Crystal record: CoPt (Pm-3m)

The starting structure is that of CoFe (Pm-3m), with Fe replaced by Pt.

How was it computed?
VASP relaxed the cell in PBEsol, with PBE PAW potentials (Co, Pt), a 450 eV cutoff, Gaussian smearing of 0.1 eV. That geometry also served for MS2 (GPAW). A copy was also relaxed with the machine-learned potential MACE-MPA-0.

Computing times, on virtual CPUs of a shared server
Method | k-points | One run
PBEsol (VASP) | 13×13×13 | not given
MS2 (GPAW) | 13×13×13 | 4.3 min on 2 CPUs
MACE-MPA-0 | n/a | under 1 s on 1 CPU
One run is the wall time to compute the 2-atom cell from scratch, at fixed geometry with those k-points, plus any analysis of its bands, orbitals and charges, which differs between methods.

A machine-learned potential finds that this structure, once disturbed, distorts and gains at least 161 meV per atom. The density of states is a broadened average over interpolated bands, and can be 20% or more from the value at the Fermi level itself. The Fermi velocity is from interpolated bands, which at times puts it 10 to 20% too low. Bulk CoPt was computed with parallel spins. At its relaxed geometry under PBEsol, the lower of two antiparallel starts ends within 15 meV per magnetic atom, so the true order is left open.

Where are the atoms?
The crystal is cubic (Pm-3m). Its primitive cell in extended XYZ format, in Å:
2
Lattice="2.9672 0 0 0 2.9672 0 0 0 2.9672" pbc="T T T"
Co 1.484 1.484 1.484
Pt 0 0 0

What does the calculation predict?
Property | Method and value
Formation energy (eV/atom) | PBEsol gives 0.117, MACE-MPA-0 gives 0.079
Spin moment per atom (μB) | PBEsol gives 1.12, MS2 gives 1.17
Volume per atom (Å³) | PBEsol gives 13.06, MACE-MPA-0 gives 13.71
Density of states at E_F (states/eV per atom) | PBEsol gives 1.71, MS2 gives 2.01
Highest phonon at Γ (cm⁻¹) | PBEsol gives 208, MACE-MPA-0 gives 173
Mean Fermi velocity (10⁵ m/s) | PBEsol gives 2.3, MS2 gives 2.0

It has no band gap in PBEsol, and the states at the Fermi level are mainly Co d and Pt d. The force field MEAM disagrees on the highest TO phonon at Γ, giving 302 cm⁻¹.

What is known of its stability?
At 0 K, PBEsol finds it unstable against strain. In PBEsol another structure, of space group P4/mmm, lies 192 meV/atom lower.